Relaxed structures: SnGeSc2Sb2S8

Biaxial strain was applied to SnGeSc2Sb2S8 in the (001) plane. Positive strain is tensile. Indices refer to the conventional cell of the ordered crystal (C222). On the tetragonal axes of the simpler crystal in which Ge and Sn aren't told apart, (001) is of the type {110}. The atoms and the rest of the lattice relaxed, so that the only stress is the imposed one.

SnGeSc2Sb2S8 (C222), +1.5% biaxial strain in the (001) plane, relaxed in PBEsol (VASP):
{"group": "C222", "cell": {"a": 7.704, "b": 10.866, "c": 7.513}, "sites": [["Ge", "2a", 0, 0, 0], ["S", "4g", 0, 0.2654, 0], ["S", "4h", 0, 0.2315, 0.5], ["S", "8l", 0.2423, 0.003, 0.7588], ["Sb", "4k", 0.25, 0.25, 0.7533], ["Sc", "2b", 0, 0.5, 0], ["Sc", "2d", 0, 0, 0.5], ["Sn", "2c", 0, 0.5, 0.5]]}

SnGeSc2Sb2S8 (C222), +3% biaxial strain in the (001) plane, relaxed in PBEsol (VASP):
{"group": "C222", "cell": {"a": 7.817, "b": 11.027, "c": 7.423}, "sites": [["Ge", "2a", 0, 0, 0], ["S", "4g", 0, 0.2685, 0], ["S", "4h", 0, 0.2298, 0.5], ["S", "8l", 0.2419, 0.0059, 0.7584], ["Sb", "4k", 0.25, 0.25, 0.753], ["Sc", "2b", 0, 0.5, 0], ["Sc", "2d", 0, 0, 0.5], ["Sn", "2c", 0, 0.5, 0.5]]}

SnGeSc2Sb2S8 (C222), +4.5% biaxial strain in the (001) plane, relaxed in PBEsol (VASP):
{"group": "C222", "cell": {"a": 7.931, "b": 11.187, "c": 7.335}, "sites": [["Ge", "2a", 0, 0, 0], ["S", "4g", 0, 0.2719, 0], ["S", "4h", 0, 0.228, 0.5], ["S", "8l", 0.2415, 0.009, 0.758], ["Sb", "4k", 0.25, 0.25, 0.7526], ["Sc", "2b", 0, 0.5, 0], ["Sc", "2d", 0, 0, 0.5], ["Sn", "2c", 0, 0.5, 0.5]]}

SnGeSc2Sb2S8 (C222), +4.5% biaxial strain in the (001) plane, other dimensions held, relaxed in PBEsol (VASP):
{"group": "C222", "cell": {"a": 7.931, "b": 11.187, "c": 7.605}, "sites": [["Ge", "2a", 0, 0, 0], ["S", "4g", 0, 0.2714, 0], ["S", "4h", 0, 0.2275, 0.5], ["S", "8l", 0.2421, 0.0088, 0.7584], ["Sb", "4k", 0.25, 0.25, 0.7536], ["Sc", "2b", 0, 0.5, 0], ["Sc", "2d", 0, 0, 0.5], ["Sn", "2c", 0, 0.5, 0.5]]}
